Relaxed structures: ZnP2

Hydrostatic pressure was applied to ZnP2. The atoms and the lattice relaxed at each pressure.

ZnP2 (Pna21), relaxed in PBEsol (VASP):
{"group": "Pna2_1", "cell": {"a": 9.196, "b": 5.08, "c": 4.971}, "sites": [["P", "4a", 0.0036, 0.2564, 0.8433], ["P", "4a", 0.1323, 0.5704, 0.665], ["Zn", "4a", 0.149, 0.9028, 0.9997]]}

ZnP2 (Pna21), at 5 GPa, relaxed in HSE06 (VASP):
{"group": "Pna2_1", "cell": {"a": 9.123, "b": 5.029, "c": 4.912}, "sites": [["P", "4a", 0.0035, 0.2574, 0.8449], ["P", "4a", 0.1308, 0.5686, 0.6639], ["Zn", "4a", 0.1503, 0.9021, 0.9992]]}

ZnP2 (Pna21), at 5 GPa, relaxed in PBEsol (VASP):
{"group": "Pna2_1", "cell": {"a": 9.037, "b": 4.987, "c": 4.869}, "sites": [["P", "4a", 0.0037, 0.2532, 0.8435], ["P", "4a", 0.1332, 0.5706, 0.6656], ["Zn", "4a", 0.1504, 0.9016, 0.9988]]}

ZnP2 (Pna21), at 5 GPa, relaxed in r2SCAN (VASP):
{"group": "Pna2_1", "cell": {"a": 9.054, "b": 5.011, "c": 4.897}, "sites": [["P", "4a", 0.0035, 0.2559, 0.8443], ["P", "4a", 0.1325, 0.5695, 0.665], ["Zn", "4a", 0.1496, 0.9018, 0.9987]]}

ZnP2 (Pna21), at 10 GPa, relaxed in HSE06 (VASP):
{"group": "Pna2_1", "cell": {"a": 8.995, "b": 4.951, "c": 4.828}, "sites": [["P", "4a", 0.0036, 0.2543, 0.8451], ["P", "4a", 0.1314, 0.5685, 0.6644], ["Zn", "4a", 0.1516, 0.9008, 0.9985]]}

ZnP2 (Pna21), at 10 GPa, relaxed in PBEsol (VASP):
{"group": "Pna2_1", "cell": {"a": 8.916, "b": 4.913, "c": 4.786}, "sites": [["P", "4a", 0.0038, 0.2502, 0.8437], ["P", "4a", 0.1336, 0.5705, 0.666], ["Zn", "4a", 0.1518, 0.9004, 0.9983]]}

ZnP2 (Pna21), at 10 GPa, relaxed in r2SCAN (VASP):
{"group": "Pna2_1", "cell": {"a": 8.931, "b": 4.937, "c": 4.816}, "sites": [["P", "4a", 0.0036, 0.2535, 0.8441], ["P", "4a", 0.133, 0.57, 0.6655], ["Zn", "4a", 0.1508, 0.9016, 0.9983]]}

ZnP2 (Pna21), at 20 GPa, relaxed in HSE06 (VASP):
{"group": "Pna2_1", "cell": {"a": 8.812, "b": 4.827, "c": 4.69}, "sites": [["P", "4a", 0.0037, 0.2485, 0.8456], ["P", "4a", 0.1318, 0.5675, 0.6647], ["Zn", "4a", 0.1542, 0.8983, 0.9977]]}

ZnP2 (Pna21), at 20 GPa, relaxed in PBEsol (VASP):
{"group": "Pna2_1", "cell": {"a": 8.75, "b": 4.798, "c": 4.645}, "sites": [["P", "4a", 0.0041, 0.2445, 0.8443], ["P", "4a", 0.1335, 0.5691, 0.6661], ["Zn", "4a", 0.1546, 0.8978, 0.9975]]}

ZnP2 (Pna21), at 20 GPa, relaxed in r2SCAN (VASP):
{"group": "Pna2_1", "cell": {"a": 8.744, "b": 4.822, "c": 4.686}, "sites": [["P", "4a", 0.0039, 0.2492, 0.8448], ["P", "4a", 0.1339, 0.5694, 0.6657], ["Zn", "4a", 0.1524, 0.8989, 0.9975]]}
